Relaxed structures: SmAg2Zn

The crystal structure of SmAg2Zn was changed from C2/c to R-3m, Pmn21, Cmcm or P21/m. The composition was held, and the atoms and the lattice relaxed within each structure's symmetry.

SmAg2Zn (C2/c), spin-polarized, relaxed in r2SCAN:
{"group": "C2/c", "cell": {"a": 5.511, "b": 13.025, "c": 5.453, "beta": 118.98}, "sites": [["Ag", "8f", 0.1544, 0.4109, 0.0904], ["Sm", "4e", 0, 0.1253, 0.25], ["Zn", "4e", 0, 0.2467, 0.75]]}

SmAg2Zn (R-3m), spin-polarized, relaxed in r2SCAN:
{"group": "R-3m", "cell": {"a": 4.568, "c": 14.898}, "sites": [["Ag", "6c", 0, 0, 0.2076], ["Sm", "3a", 0, 0, 0], ["Zn", "3b", 0, 0, 0.5]]}
